Relaxed structures: Cu

Shear strain was applied to pure Cu between [001] and [110]. The strain is the decrease of the right angle between them, in hundredths of a radian. Only the atoms relaxed in the strained cells.

Cu (Fm-3m), relaxed in AM05 (VASP):
{"group": "Fm-3m", "cell": {"a": 3.568}, "sites": [["Cu", "4a", 0, 0, 0]]}

Cu (Fm-3m), relaxed in SCAN+rVV10 (VASP):
{"group": "Fm-3m", "cell": {"a": 3.549}, "sites": [["Cu", "4a", 0, 0, 0]]}

Cu (Fm-3m), relaxed in HSEsol (our DFT code):
{"group": "Fm-3m", "cell": {"a": 3.578}, "sites": [["Cu", "4a", 0, 0, 0]]}

Cu (Fm-3m), relaxed in vdW-DF2 (SIESTA):
{"group": "Fm-3m", "cell": {"a": 3.73}, "sites": [["Cu", "4a", 0, 0, 0]]}

Cu (Fm-3m), +1.8% shear strain between [001] and [110], relaxed in r2SCAN (our DFT code):
{"group": "C2/m", "cell": {"a": 4.344, "b": 2.53, "c": 2.53, "beta": 124.58}, "sites": [["Cu", "2a", 0, 0, 0]]}

Cu (Fm-3m), +1.8% shear strain between [001] and [110], relaxed in PBEsol (our DFT code):
{"group": "C2/m", "cell": {"a": 4.328, "b": 2.52, "c": 2.52, "beta": 124.58}, "sites": [["Cu", "2a", 0, 0, 0]]}

Cu (Fm-3m), +1.8% shear strain between [001] and [110], relaxed in AM05 (VASP):
{"group": "C2/m", "cell": {"a": 4.332, "b": 2.523, "c": 2.523, "beta": 124.58}, "sites": [["Cu", "2a", 0, 0, 0]]}

Cu (Fm-3m), +1.8% shear strain between [001] and [110], relaxed in rSCAN (GPAW):
{"group": "C2/m", "cell": {"a": 4.358, "b": 2.537, "c": 2.537, "beta": 124.58}, "sites": [["Cu", "2a", 0, 0, 0]]}

Cu (Fm-3m), +1.8% shear strain between [001] and [110], relaxed in HSE06 (our DFT code):
{"group": "C2/m", "cell": {"a": 4.408, "b": 2.567, "c": 2.567, "beta": 124.58}, "sites": [["Cu", "2a", 0, 0, 0]]}

Cu (Fm-3m), +1.8% shear strain between [001] and [110], relaxed in HSEsol (our DFT code):
{"group": "C2/m", "cell": {"a": 4.345, "b": 2.53, "c": 2.53, "beta": 124.58}, "sites": [["Cu", "2a", 0, 0, 0]]}

Cu (Fm-3m), +1.8% shear strain between [001] and [110], relaxed in vdW-DF2 (SIESTA):
{"group": "C2/m", "cell": {"a": 4.529, "b": 2.637, "c": 2.637, "beta": 124.58}, "sites": [["Cu", "2a", 0, 0, 0]]}

Cu (Fm-3m), +3.6% shear strain between [001] and [110], relaxed in r2SCAN (our DFT code):
{"group": "C2/m", "cell": {"a": 4.307, "b": 2.53, "c": 2.53, "beta": 123.88}, "sites": [["Cu", "2a", 0, 0, 0]]}

Cu (Fm-3m), +3.6% shear strain between [001] and [110], relaxed in PBEsol (our DFT code):
{"group": "C2/m", "cell": {"a": 4.291, "b": 2.52, "c": 2.521, "beta": 123.88}, "sites": [["Cu", "2a", 0, 0, 0]]}

Cu (Fm-3m), +3.6% shear strain between [001] and [110], relaxed in AM05 (VASP):
{"group": "C2/m", "cell": {"a": 4.295, "b": 2.523, "c": 2.523, "beta": 123.88}, "sites": [["Cu", "2a", 0, 0, 0]]}

Cu (Fm-3m), +3.6% shear strain between [001] and [110], relaxed in rSCAN (GPAW):
{"group": "C2/m", "cell": {"a": 4.32, "b": 2.537, "c": 2.538, "beta": 123.88}, "sites": [["Cu", "2a", 0, 0, 0]]}

Cu (Fm-3m), +3.6% shear strain between [001] and [110], relaxed in HSE06 (our DFT code):
{"group": "C2/m", "cell": {"a": 4.37, "b": 2.567, "c": 2.567, "beta": 123.88}, "sites": [["Cu", "2a", 0, 0, 0]]}

Cu (Fm-3m), +3.6% shear strain between [001] and [110], relaxed in HSEsol (our DFT code):
{"group": "C2/m", "cell": {"a": 4.308, "b": 2.53, "c": 2.53, "beta": 123.88}, "sites": [["Cu", "2a", 0, 0, 0]]}

Cu (Fm-3m), +3.6% shear strain between [001] and [110], relaxed in vdW-DF2 (SIESTA):
{"group": "C2/m", "cell": {"a": 4.49, "b": 2.637, "c": 2.638, "beta": 123.88}, "sites": [["Cu", "2a", 0, 0, 0]]}

Cu (Fm-3m), +5.4% shear strain between [001] and [110], relaxed in r2SCAN (our DFT code):
{"group": "C2/m", "cell": {"a": 4.27, "b": 2.53, "c": 2.531, "beta": 123.19}, "sites": [["Cu", "2a", 0, 0, 0]]}

Cu (Fm-3m), +5.4% shear strain between [001] and [110], relaxed in PBEsol (our DFT code):
{"group": "C2/m", "cell": {"a": 4.254, "b": 2.52, "c": 2.521, "beta": 123.19}, "sites": [["Cu", "2a", 0, 0, 0]]}

Cu (Fm-3m), +5.4% shear strain between [001] and [110], relaxed in AM05 (VASP):
{"group": "C2/m", "cell": {"a": 4.258, "b": 2.523, "c": 2.524, "beta": 123.19}, "sites": [["Cu", "2a", 0, 0, 0]]}

Cu (Fm-3m), +5.4% shear strain between [001] and [110], relaxed in SCAN+rVV10 (VASP):
{"group": "C2/m", "cell": {"a": 4.236, "b": 2.509, "c": 2.51, "beta": 123.19}, "sites": [["Cu", "2a", 0, 0, 0]]}

Cu (Fm-3m), +5.4% shear strain between [001] and [110], relaxed in rSCAN (GPAW):
{"group": "C2/m", "cell": {"a": 4.283, "b": 2.537, "c": 2.538, "beta": 123.19}, "sites": [["Cu", "2a", 0, 0, 0]]}

Cu (Fm-3m), +5.4% shear strain between [001] and [110], relaxed in HSE06 (our DFT code):
{"group": "C2/m", "cell": {"a": 4.332, "b": 2.567, "c": 2.567, "beta": 123.19}, "sites": [["Cu", "2a", 0, 0, 0]]}

Cu (Fm-3m), +5.4% shear strain between [001] and [110], relaxed in HSEsol (our DFT code):
{"group": "C2/m", "cell": {"a": 4.271, "b": 2.53, "c": 2.531, "beta": 123.19}, "sites": [["Cu", "2a", 0, 0, 0]]}

Cu (Fm-3m), +5.4% shear strain between [001] and [110], relaxed in vdW-DF2 (SIESTA):
{"group": "C2/m", "cell": {"a": 4.452, "b": 2.637, "c": 2.638, "beta": 123.19}, "sites": [["Cu", "2a", 0, 0, 0]]}
